Relaxed structures from a DFT study of vanadium (V, which isn't a vacancy) on Si's site in Si3N4 (P63/m)

They can include metastable forms and reference structures, such as a clean host or a free molecule. Learned potentials proposed many of the starting structures, and made any amorphous part.

A periodic cell (N48Si35V, charge +1), relaxed in r2SCAN:
84
Lattice="3.8028 -6.5866 5.8122 -7.6055 0 5.8122 -3.8028 -6.5866 -5.8122" pbc="T T T"
N -2.775 -8.773 -2.178
N -6.206 -6.393 -2.165
N -2.427 -4.615 -2.167
N -1.052 -11.011 -0.812
Si -3.592 -9.264 -0.73
N -5.168 -8.553 -0.72
N -9.02 -6.791 -0.728
N -1.414 -6.789 -0.726
Si -6.219 -5.435 -0.715
Si -1.585 -5.061 -0.713
N -4.821 -4.411 -0.697
N -1.371 -1.971 -0.73
V -0.267 -10.524 0.726
N -7.602 -8.777 0.726
N -2.756 -8.8 0.728
N 0.022 -8.744 0.723
Si -6.011 -8.104 0.728
Si -8.984 -7.742 0.725
Si -1.402 -7.72 0.728
N -6.199 -6.381 0.733
N -2.423 -4.612 0.734
Si -4.007 -3.909 0.746
N -3.795 -2.194 0.727
Si -2.201 -1.529 0.728
Si -2.473 -12.051 2.197
Si -5.404 -11.658 2.164
N -3.814 -10.976 2.177
Si -3.594 -9.261 2.184
N -5.17 -8.551 2.179
N -9.024 -6.791 2.179
N -1.41 -6.79 2.182
Si -6.216 -5.432 2.181
Si 1.386 -5.425 2.172
Si -9.175 -5.073 2.213
Si -1.586 -5.061 2.184
N -7.6 -4.388 2.179
N -4.823 -4.407 2.186
N 0.006 -4.391 2.182
Si -7.383 -2.673 2.179
Si 0.216 -2.675 2.178
N -1.367 -1.969 2.183
N -1.053 -11.015 2.265
N -6.234 -11.202 3.621
Si -7.804 -10.478 3.577
N -7.601 -8.77 3.636
N -2.775 -8.769 3.631
N 0.003 -8.78 3.625
Si -6.005 -8.096 3.629
Si 1.6 -8.114 3.629
Si -8.992 -7.74 3.633
Si -1.38 -7.74 3.634
N -6.197 -6.378 3.633
N 1.406 -6.393 3.617
N -2.427 -4.614 3.631
Si -4.011 -3.909 3.63
N -6.584 -2.171 3.63
N -3.799 -2.195 3.634
Si -2.206 -1.532 3.638
Si -5.181 -1.158 3.629
Si -0.199 -10.488 3.689
Si -5.375 -11.662 5.051
N -3.798 -10.976 5.081
Si -3.581 -9.26 5.085
N -5.171 -8.562 5.081
N -1.397 -6.791 5.084
Si 1.332 -5.464 5.069
Si -6.219 -5.422 5.079
Si -1.601 -5.069 5.082
N -7.602 -4.388 5.085
N -4.823 -4.402 5.075
N -0.008 -4.392 5.087
Si -7.389 -2.671 5.085
N -6.215 -11.213 6.538
N -2.779 -8.759 6.537
Si -5.968 -8.076 6.534
Si -1.374 -7.743 6.537
N -6.176 -6.367 6.532
N 1.425 -6.381 6.539
N -2.433 -4.616 6.53
Si -4.013 -3.904 6.518
N -6.583 -2.173 6.538
N -5.173 -8.567 7.987
N -1.397 -6.791 7.989
N -4.821 -4.403 7.965

A periodic cell (N48Si35V, charge -1, atomic moments summing to 1.8 μB), relaxed in r2SCAN:
84
Lattice="3.8028 -6.5866 5.8122 -7.6055 0 5.8122 -3.8028 -6.5866 -5.8122" pbc="T T T"
N -2.782 -8.759 -2.179
N -2.403 -4.586 -2.172
N -6.26 -6.426 -2.144
Si -4.019 -3.95 -2.133
N -1.103 -11.066 -0.923
Si -3.57 -9.291 -0.727
N -5.153 -8.562 -0.717
N -9.005 -6.8 -0.737
N -1.453 -6.764 -0.738
Si -6.222 -5.446 -0.716
Si -1.583 -5.042 -0.729
N -4.805 -4.447 -0.669
N -1.374 -1.962 -0.736
V -0.333 -10.418 0.729
N -7.594 -8.779 0.713
N -2.72 -8.818 0.727
N 0.033 -8.571 0.731
Si -6 -8.11 0.73
Si -8.977 -7.73 0.726
Si -1.388 -7.678 0.729
N -6.197 -6.391 0.742
N -2.403 -4.588 0.737
Si -4.001 -3.917 0.747
N -3.798 -2.199 0.732
Si -2.207 -1.513 0.723
Si -2.451 -12.049 2.215
Si -5.407 -11.662 2.174
N -3.825 -10.996 2.165
Si -3.575 -9.292 2.18
N -5.155 -8.555 2.178
N -8.998 -6.798 2.189
N -1.467 -6.768 2.199
Si -6.219 -5.436 2.187
Si 1.397 -5.42 2.171
Si -9.19 -5.063 2.173
Si -1.582 -5.047 2.191
N -7.583 -4.39 2.202
N -4.809 -4.424 2.187
N 0.011 -4.381 2.184
Si -7.386 -2.679 2.181
Si 0.219 -2.664 2.179
N -1.37 -1.966 2.181
N -1.096 -11.085 2.375
N -6.219 -11.199 3.621
Si -7.816 -10.516 3.592
N -7.595 -8.787 3.625
N -2.781 -8.773 3.63
N -0.013 -8.809 3.646
Si -6.003 -8.111 3.636
Si 1.575 -8.128 3.612
Si -1.382 -7.753 3.629
Si -8.979 -7.743 3.637
N -6.19 -6.383 3.639
N 1.336 -6.419 3.587
N -2.422 -4.6 3.639
Si -4.008 -3.912 3.625
N -6.575 -2.178 3.633
N -3.797 -2.207 3.622
Si -2.206 -1.537 3.645
Si -5.172 -1.158 3.63
Si 1.354 -5.46 5.043
Si -5.389 -11.653 5.091
N -3.782 -10.98 5.069
Si -3.584 -9.271 5.082
N -5.15 -8.537 5.083
N -1.423 -6.802 5.084
Si -6.208 -5.412 5.077
Si -1.603 -5.077 5.087
N -7.593 -4.379 5.094
N -4.815 -4.391 5.064
N -0.023 -4.408 5.085
Si -7.391 -2.661 5.084
N -6.15 -11.222 6.538
N -2.773 -8.777 6.537
Si -5.975 -8.054 6.534
Si -1.38 -7.751 6.536
N 1.392 -6.382 6.534
N -6.124 -6.329 6.524
N -2.44 -4.627 6.531
Si -4.011 -3.906 6.515
N -6.582 -2.163 6.538
N -4.816 -4.397 7.946
N -5.152 -8.54 7.987
N -1.416 -6.801 7.986

A periodic cell (N48Si35V, charge -3, atomic moments summing to 1.8 μB), relaxed in r2SCAN:
84
Lattice="3.8028 -6.5866 5.8122 -7.6055 0 5.8122 -3.8028 -6.5866 -5.8122" pbc="T T T"
N -2.783 -8.735 -2.184
N -6.302 -6.41 -2.207
N -2.354 -4.564 -2.142
Si -3.971 -3.953 -2.083
N -1.076 -11.042 -1.068
Si -6.242 -5.454 -0.785
Si -3.575 -9.287 -0.731
N -5.148 -8.526 -0.726
N -9.03 -6.786 -0.74
N -1.447 -6.76 -0.742
Si -1.553 -5.042 -0.719
N -1.376 -2.021 -0.729
N -4.797 -4.493 -0.647
V -0.684 -10.427 0.74
N -7.592 -8.765 0.691
N -2.704 -8.81 0.724
N 0.041 -8.578 0.706
Si -6 -8.084 0.716
Si -8.983 -7.714 0.721
Si -1.35 -7.682 0.726
N -6.229 -6.375 0.726
N -3.837 -2.294 0.747
Si -2.245 -1.628 0.726
N -2.389 -4.61 0.751
Si -4.015 -3.993 0.765
Si -2.366 -11.952 1.974
Si -9.242 -5.028 2.143
Si -5.376 -11.662 2.171
N -3.826 -10.976 2.167
Si -3.575 -9.292 2.173
N -5.14 -8.512 2.166
N -9.011 -6.776 2.18
N -1.455 -6.777 2.206
Si -6.252 -5.434 2.182
Si 1.44 -5.428 2.238
Si -1.555 -5.056 2.204
N -4.812 -4.47 2.208
N -7.605 -4.383 2.2
N 0.035 -4.392 2.189
Si -7.399 -2.673 2.184
Si 0.225 -2.677 2.185
N -1.378 -2.025 2.185
N -1.001 -11.184 2.507
Si -7.771 -10.481 3.54
N -6.189 -11.171 3.597
N -2.774 -8.775 3.627
N -7.578 -8.75 3.575
Si -5.992 -8.089 3.633
Si 1.581 -8.081 3.64
Si -1.369 -7.759 3.639
Si -8.975 -7.726 3.626
N -6.197 -6.369 3.649
N -2.421 -4.618 3.638
Si -3.998 -3.917 3.621
N -6.571 -2.185 3.637
N -3.796 -2.212 3.616
Si -2.212 -1.491 3.623
Si -5.166 -1.149 3.629
N 0.002 -8.803 3.681
N 1.362 -6.394 3.655
Si -5.433 -11.619 5.115
N -3.8 -10.975 5.074
Si -3.585 -9.275 5.08
N -5.139 -8.513 5.078
N -1.444 -6.815 5.093
Si -6.184 -5.42 5.106
Si -1.581 -5.085 5.086
N -7.563 -4.388 5.12
N -4.799 -4.392 5.056
N -0.036 -4.388 5.069
Si -7.384 -2.671 5.089
Si 1.441 -5.35 5.275
N -6.22 -11.182 6.534
N -2.781 -8.781 6.54
Si -5.988 -8.066 6.542
Si -1.364 -7.772 6.54
N 1.241 -6.571 6.527
N -2.425 -4.624 6.525
Si -3.991 -3.898 6.495
N -6.578 -2.164 6.542
N -6.086 -6.326 6.554
N -4.796 -4.371 7.908
N -5.154 -8.525 8.003
N -1.44 -6.809 7.98

A periodic cell (N48Si35V, charge -3, atomic moments summing to 2.9 μB), relaxed in r2SCAN:
84
Lattice="3.8028 -6.5866 5.8122 -7.6055 0 5.8122 -3.8028 -6.5866 -5.8122" pbc="T T T"
N -2.782 -8.756 -2.181
N -2.371 -4.555 -2.166
Si -4.009 -3.968 -2.166
N -6.328 -6.453 -2.136
N -1.142 -11.132 -1.022
Si -3.554 -9.313 -0.725
N -5.142 -8.562 -0.714
N -9.018 -6.795 -0.738
N -1.493 -6.751 -0.741
Si -6.222 -5.45 -0.735
Si -1.576 -5.034 -0.732
N -4.787 -4.479 -0.665
N -1.374 -1.973 -0.745
V -0.557 -10.344 0.735
N -7.588 -8.761 0.699
N -2.696 -8.835 0.724
N 0.088 -8.445 0.731
Si -5.99 -8.103 0.735
Si -8.979 -7.713 0.728
Si -1.353 -7.676 0.727
N -6.198 -6.388 0.744
N -2.386 -4.576 0.742
Si -4.001 -3.945 0.743
N -3.809 -2.232 0.734
Si -2.222 -1.549 0.715
Si -9.223 -5.034 2.145
Si -2.447 -12.071 2.181
Si -5.409 -11.662 2.179
N -3.83 -11.007 2.158
Si -3.562 -9.31 2.175
N -5.139 -8.544 2.183
N -9.007 -6.786 2.191
N -1.514 -6.763 2.205
Si -6.226 -5.436 2.188
Si 1.439 -5.403 2.199
Si -1.572 -5.049 2.194
N -7.583 -4.392 2.206
N -4.803 -4.441 2.19
N 0.023 -4.385 2.186
Si -7.379 -2.685 2.183
Si 0.224 -2.669 2.181
N -1.371 -1.982 2.181
N -1.076 -11.241 2.46
N -6.206 -11.184 3.617
Si -7.804 -10.491 3.633
N -7.587 -8.756 3.609
N -2.768 -8.798 3.625
Si 1.56 -8.133 3.591
Si -1.379 -7.765 3.618
Si -8.98 -7.731 3.642
N -6.175 -6.368 3.647
N 1.288 -6.437 3.582
N -2.419 -4.594 3.639
Si -4.003 -3.909 3.616
N -6.559 -2.189 3.637
N -3.795 -2.212 3.609
Si -2.207 -1.539 3.647
Si -5.164 -1.152 3.633
N -0.019 -8.818 3.666
Si -5.997 -8.099 3.657
Si -5.419 -11.629 5.117
N -3.784 -10.987 5.068
Si -3.574 -9.284 5.08
N -5.11 -8.509 5.084
N -1.451 -6.814 5.082
Si 1.353 -5.474 5.07
Si -6.182 -5.401 5.09
Si -1.608 -5.086 5.088
N -7.578 -4.381 5.105
N -4.805 -4.363 5.054
N -0.04 -4.42 5.084
Si -7.389 -2.661 5.083
N -6.174 -11.192 6.535
N -2.76 -8.797 6.539
Si -5.956 -8.012 6.536
Si -1.374 -7.763 6.533
N 1.316 -6.448 6.528
N -6.017 -6.275 6.537
N -2.443 -4.631 6.53
Si -4.005 -3.891 6.516
N -6.581 -2.161 6.538
N -4.798 -4.35 7.947
N -5.118 -8.518 7.991
N -1.433 -6.808 7.98

A periodic cell (N48Si35V, charge -2, atomic moments summing to 2.5 μB), relaxed in r2SCAN:
84
Lattice="3.8028 -6.5866 5.8122 -7.6055 0 5.8122 -3.8028 -6.5866 -5.8122" pbc="T T T"
N -2.785 -8.751 -2.179
N -2.389 -4.577 -2.169
N -6.285 -6.44 -2.132
Si -4.014 -3.949 -2.144
N -1.156 -11.073 -1.003
Si -3.564 -9.297 -0.725
N -5.15 -8.562 -0.715
N -8.997 -6.807 -0.744
N -1.469 -6.759 -0.735
Si -6.209 -5.44 -0.72
Si -1.581 -5.04 -0.728
N -4.786 -4.455 -0.654
N -1.372 -1.955 -0.738
V -0.383 -10.482 0.716
N -7.59 -8.771 0.703
N -2.725 -8.818 0.727
N 0.039 -8.543 0.738
Si -5.996 -8.106 0.733
Si -8.974 -7.72 0.728
Si -1.369 -7.689 0.731
N -6.192 -6.389 0.744
N -2.39 -4.575 0.742
N -3.795 -2.2 0.737
Si -2.209 -1.506 0.72
Si -3.992 -3.919 0.751
Si -2.458 -12.052 2.224
Si -5.414 -11.664 2.174
N -3.836 -10.998 2.16
Si -3.571 -9.297 2.179
N -5.151 -8.552 2.181
N -8.99 -6.799 2.197
N -1.489 -6.764 2.201
Si -6.216 -5.435 2.188
Si 1.416 -5.411 2.175
Si -9.191 -5.06 2.168
Si -1.574 -5.048 2.193
N -7.575 -4.39 2.209
N -4.802 -4.428 2.19
N 0.018 -4.378 2.185
Si -7.388 -2.68 2.181
Si 0.223 -2.661 2.18
N -1.367 -1.962 2.179
N -1.128 -11.107 2.444
N -6.214 -11.202 3.619
Si -7.811 -10.505 3.606
N -7.591 -8.775 3.612
N -2.784 -8.771 3.631
Si -6.002 -8.109 3.645
Si 1.566 -8.132 3.602
Si -1.383 -7.754 3.625
Si -8.975 -7.741 3.645
N -6.181 -6.379 3.642
N 1.31 -6.431 3.573
N -2.42 -4.596 3.638
Si -4.004 -3.911 3.623
N -6.571 -2.18 3.633
N -3.794 -2.211 3.613
Si -2.205 -1.539 3.646
Si -5.167 -1.16 3.627
N -0.017 -8.806 3.667
Si 1.341 -5.464 5.029
Si -5.387 -11.653 5.094
N -3.774 -10.981 5.063
Si -3.584 -9.272 5.082
N -5.142 -8.531 5.085
N -1.435 -6.804 5.085
Si -6.201 -5.41 5.082
Si -1.609 -5.08 5.087
N -7.587 -4.377 5.099
N -4.813 -4.381 5.057
N -0.038 -4.41 5.084
Si -7.391 -2.658 5.083
N -6.131 -11.257 6.536
N -2.769 -8.783 6.539
Si -5.996 -8.053 6.536
Si -1.378 -7.755 6.534
N 1.373 -6.381 6.532
N -6.096 -6.316 6.526
N -2.443 -4.63 6.528
Si -4.008 -3.898 6.51
N -6.58 -2.157 6.537
N -4.805 -4.38 7.933
N -5.144 -8.535 7.987
N -1.421 -6.805 7.981

A periodic cell (N48Si35V, atomic moments summing to 0.9 μB), relaxed in r2SCAN:
84
Lattice="3.8028 -6.5866 5.8122 -7.6055 0 5.8122 -3.8028 -6.5866 -5.8122" pbc="T T T"
N -2.773 -8.767 -2.177
N -6.215 -6.406 -2.158
N -2.41 -4.606 -2.171
Si -4 -3.916 -2.126
N -1.073 -11.019 -0.866
Si -3.581 -9.274 -0.729
N -5.16 -8.56 -0.721
N -8.997 -6.805 -0.737
N -1.426 -6.778 -0.732
Si -6.212 -5.439 -0.717
Si -1.578 -5.053 -0.721
N -4.806 -4.424 -0.685
N -1.365 -1.967 -0.732
V -0.287 -10.5 0.725
N -7.593 -8.782 0.718
N -2.751 -8.796 0.727
N 0.009 -8.673 0.727
Si -6.002 -8.108 0.728
Si -8.974 -7.739 0.725
Si -1.399 -7.701 0.729
N -6.189 -6.387 0.735
N -2.407 -4.6 0.736
Si -3.997 -3.912 0.747
N -3.789 -2.194 0.729
Si -2.197 -1.517 0.725
Si -2.451 -12.043 2.205
Si -5.398 -11.664 2.17
N -3.812 -10.986 2.172
Si -3.584 -9.275 2.182
N -5.161 -8.556 2.178
N -8.998 -6.802 2.188
N -1.431 -6.779 2.192
Si -6.211 -5.435 2.182
Si 1.397 -5.425 2.169
Si -9.177 -5.078 2.189
Si -1.578 -5.054 2.187
N -7.588 -4.394 2.19
N -4.809 -4.416 2.186
N 0.015 -4.386 2.183
Si -7.385 -2.679 2.178
Si 0.225 -2.67 2.178
N -1.362 -1.968 2.18
N -1.072 -11.024 2.316
N -6.221 -11.209 3.621
Si -7.8 -10.494 3.579
N -7.591 -8.78 3.627
N -2.776 -8.77 3.632
N 0.003 -8.788 3.64
Si -5.999 -8.103 3.631
Si 1.596 -8.117 3.623
Si -8.978 -7.745 3.637
Si -1.378 -7.746 3.632
N -6.186 -6.381 3.634
N 1.387 -6.402 3.604
N -2.417 -4.608 3.636
Si -4.003 -3.914 3.628
N -6.577 -2.177 3.629
N -3.791 -2.204 3.624
Si -2.201 -1.534 3.638
Si -5.17 -1.164 3.626
Si -5.374 -11.669 5.073
N -3.785 -10.982 5.074
Si -3.582 -9.268 5.085
N -5.162 -8.555 5.082
N -1.405 -6.797 5.085
Si 1.353 -5.456 5.055
Si -6.21 -5.422 5.079
Si -1.594 -5.074 5.085
N -7.591 -4.385 5.089
N -4.813 -4.402 5.07
N -0.008 -4.399 5.086
Si -7.383 -2.668 5.084
N -6.168 -11.252 6.536
N -2.773 -8.77 6.537
Si -5.983 -8.081 6.534
Si -1.374 -7.749 6.536
N -6.157 -6.359 6.528
N 1.427 -6.374 6.536
N -2.428 -4.623 6.531
Si -4.005 -3.909 6.514
N -6.576 -2.17 6.537
N -5.165 -8.557 7.987
N -1.399 -6.799 7.986
N -4.811 -4.403 7.954

A periodic cell (N48Si35V, charge -3, atomic moments summing to 1.7 μB), relaxed in r2SCAN:
84
Lattice="3.8028 -6.5866 5.8122 -7.6055 0 5.8122 -3.8028 -6.5866 -5.8122" pbc="T T T"
N -2.802 -8.748 -2.166
N -6.272 -6.466 -2.165
N -2.334 -4.647 -1.967
N -1.121 -10.994 -0.848
N -8.956 -6.867 -0.796
Si -6.149 -5.437 -0.762
Si -3.586 -9.295 -0.715
N -5.187 -8.587 -0.721
N -1.394 -6.821 -0.683
N -4.734 -4.488 -0.732
N -1.354 -1.956 -0.726
Si -1.532 -5.11 -0.605
N -7.613 -8.771 0.72
N -2.803 -8.767 0.732
Si -6.017 -8.104 0.731
Si -8.991 -7.69 0.739
N -6.22 -6.385 0.721
Si -3.995 -3.974 0.704
N -3.793 -2.241 0.732
Si -2.215 -1.531 0.72
N 0.038 -8.676 0.76
Si -1.363 -7.78 0.75
N -2.392 -4.63 0.817
V -0.105 -10.624 0.986
N -3.932 -11.023 2.127
Si -2.549 -12.057 2.211
Si -3.588 -9.325 2.179
N -5.183 -8.569 2.179
N -9.066 -6.763 2.204
N -1.418 -6.812 2.208
Si -6.307 -5.422 2.169
Si 1.406 -5.434 2.185
Si -1.568 -5.099 2.23
Si -9.431 -4.947 2.184
N -7.67 -4.383 2.202
N -4.844 -4.45 2.164
N 0.015 -4.397 2.214
Si -7.408 -2.705 2.178
Si 0.221 -2.675 2.187
N -1.373 -1.993 2.175
N -1.385 -10.928 2.43
Si -0.075 -10.567 3.455
N -6.26 -11.255 3.573
N -7.611 -8.782 3.614
N -2.82 -8.739 3.626
Si -6.02 -8.118 3.637
Si 1.576 -8.121 3.626
Si -1.368 -7.798 3.635
Si -8.992 -7.721 3.641
N -6.21 -6.385 3.631
N 1.37 -6.406 3.615
N -2.44 -4.659 3.648
Si -4.024 -3.964 3.601
N -3.793 -2.265 3.586
N -6.578 -2.219 3.631
Si -2.218 -1.567 3.633
Si -5.167 -1.226 3.602
Si -7.843 -10.511 3.651
N 0.011 -8.804 3.68
Si -5.31 -11.728 4.959
N -3.734 -10.998 4.969
Si -3.594 -9.287 5.067
N -5.165 -8.553 5.087
N -1.422 -6.832 5.088
Si -6.205 -5.437 5.085
Si 1.385 -5.429 5.069
Si -1.611 -5.111 5.089
N -4.827 -4.401 5.058
N -0.042 -4.419 5.092
Si -7.387 -2.683 5.094
N -7.564 -4.397 5.167
N -6.034 -11.369 6.354
N -2.782 -8.809 6.528
Si -1.376 -7.802 6.519
N -6.121 -6.355 6.534
N 1.369 -6.401 6.54
N -2.499 -4.674 6.499
Si -4.04 -3.895 6.518
N -6.581 -2.163 6.544
Si -6.011 -8.096 6.554
Si -1.683 -5.122 7.944
N -5.133 -8.5 8.001
N -1.433 -6.849 7.965
N -4.832 -4.383 7.96

A periodic cell (N96Si71V, charge +1), relaxed in r2SCAN:
168
Lattice="0 13.1731 0 11.4083 6.5866 0 -3.8028 6.5866 -11.6244" pbc="T T T"
N -2.406 8.54 -10.898
N 1.015 10.999 -10.899
N 3.803 10.975 -10.897
Si 5.396 11.644 -10.897
Si -2.168 11.691 -10.9
Si 2.422 12.013 -10.899
N -2.376 13.397 -10.901
N 5.219 13.381 -10.898
N 1.362 15.139 -10.902
V 7.338 15.823 -10.897
Si -0.217 15.854 -10.904
N 4.839 17.549 -10.897
N -2.788 17.59 -10.898
N -0.004 17.569 -10.899
N 7.62 17.612 -10.897
Si 1.587 18.242 -10.896
Si -1.385 18.604 -10.898
Si 6.19 18.631 -10.896
N 1.402 19.965 -10.894
N 5.178 21.729 -10.894
Si 3.592 22.431 -10.892
Si 2.191 14.685 -9.451
N -1.021 15.358 -9.45
N -1.421 6.379 -9.441
Si -1.57 8.093 -9.407
N 0.002 8.782 -9.443
N 2.783 8.76 -9.442
Si 0.214 10.499 -9.444
N -1.376 11.2 -9.447
N 6.229 11.204 -9.443
N 2.397 12.964 -9.448
Si -2.419 14.339 -9.443
Si 5.124 14.294 -9.424
N 6.547 15.327 -9.353
N 3.785 15.365 -9.449
Si 4.003 17.081 -9.439
N 2.429 17.795 -9.446
N 6.184 19.555 -9.442
Si 1.388 20.91 -9.442
Si 6.014 21.287 -9.44
N 7.606 21.958 -9.446
Si 7.815 23.675 -9.443
Si -1.387 5.426 -7.983
N -2.431 8.553 -7.979
Si 3.59 9.254 -7.988
N 1.014 10.998 -7.994
N 3.799 10.969 -7.992
Si 5.391 11.637 -7.985
Si -2.209 11.661 -7.992
Si 2.421 12.012 -7.992
N -2.395 13.38 -7.999
N 5.199 13.364 -7.978
N 1.369 15.141 -7.999
Si -0.212 15.85 -8
N -0.002 17.566 -7.994
N 4.822 17.571 -7.993
N 7.603 17.566 -7.997
Si 1.59 18.242 -7.99
Si 6.214 18.604 -7.987
N 1.405 19.965 -7.991
N 5.177 21.728 -7.989
N 8.621 24.17 -7.99
Si 7.405 15.857 -7.928
Si 2.209 14.686 -6.55
N -1.022 15.349 -6.553
N -1.414 6.378 -6.533
Si 1.381 7.74 -6.536
Si -1.59 8.1 -6.519
N -0.003 8.779 -6.54
N 2.782 8.759 -6.537
Si 0.206 10.497 -6.541
Si 7.813 10.495 -6.536
N -1.381 11.199 -6.544
N 6.229 11.198 -6.534
N 2.392 12.963 -6.543
Si 5.18 14.323 -6.525
N 6.586 15.343 -6.506
N 3.801 15.364 -6.544
Si 4.009 17.08 -6.535
N 2.427 17.788 -6.54
N 6.192 19.549 -6.539
Si 8.985 20.915 -6.545
Si 6.012 21.276 -6.536
N 7.603 21.952 -6.54
N -0.002 4.388 -5.086
Si 1.59 5.067 -5.087
Si -1.386 5.426 -5.081
N 1.406 6.79 -5.085
N 5.177 8.553 -5.085
Si 3.592 9.257 -5.086
N 1.014 10.995 -5.09
N 3.801 10.974 -5.086
N 8.622 10.992 -5.084
Si 5.392 11.649 -5.081
Si 2.419 12.011 -5.091
N 5.209 13.375 -5.077
N 1.375 15.14 -5.1
N 8.981 15.14 -5.072
Si -0.208 15.846 -5.111
Si 7.397 15.845 -5.059
N 4.817 17.579 -5.085
N 7.603 17.561 -5.084
Si 9.195 18.237 -5.088
Si 6.22 18.6 -5.085
N 9.014 19.961 -5.095
Si 2.211 14.686 -3.653
N -1.02 15.344 -3.664
N 2.423 4.613 -3.631
N 6.195 6.375 -3.633
Si 1.381 7.742 -3.635
Si 6.01 8.1 -3.633
N -0.001 8.78 -3.631
N 2.781 8.763 -3.635
N 7.602 8.777 -3.63
Si 0.208 10.496 -3.636
Si 7.811 10.494 -3.634
N 6.23 11.202 -3.628
N 2.39 12.964 -3.639
N 9.994 12.963 -3.627
Si 5.183 14.325 -3.626
Si 9.818 14.689 -3.623
N 6.585 15.344 -3.617
N 3.799 15.365 -3.632
Si 4.009 17.082 -3.633
N 10.03 17.784 -3.636
Si 8.981 20.911 -3.648
Si -0.201 2.685 -2.242
N -0.002 4.393 -2.172
Si 1.594 5.075 -2.183
Si 6.224 5.426 -2.183
N 1.409 6.794 -2.179
N 5.171 8.554 -2.182
Si 3.59 9.264 -2.186
N 1.014 10.997 -2.183
N 3.8 10.98 -2.179
N 8.624 10.984 -2.177
Si 5.392 11.654 -2.178
Si 2.416 12.013 -2.189
Si 10.016 12.017 -2.179
N 5.207 13.378 -2.173
N 1.371 15.139 -2.193
N 8.98 15.142 -2.172
Si 7.393 15.841 -2.169
N 4.818 17.584 -2.18
N 7.602 17.556 -2.176
Si 9.194 18.224 -2.185
N 9.002 19.951 -2.195
N 10.349 8.742 -0.817
Si 2.233 14.679 -0.765
Si 4.017 3.912 -0.73
N 2.427 4.614 -0.727
N 6.2 6.377 -0.728
Si 8.926 7.708 -0.748
Si 1.384 7.753 -0.734
Si 5.992 8.098 -0.73
N 0.001 8.786 -0.725
N 2.782 8.771 -0.733
N 7.587 8.779 -0.726
Si 0.21 10.502 -0.728
Si 7.805 10.494 -0.731
N 6.232 11.208 -0.722
N 2.382 12.966 -0.73
N 9.987 12.969 -0.725
Si 5.19 14.324 -0.722
Si 9.818 14.701 -0.723
N 6.586 15.347 -0.718
N 3.804 15.368 -0.728
N 10.032 17.791 -0.727
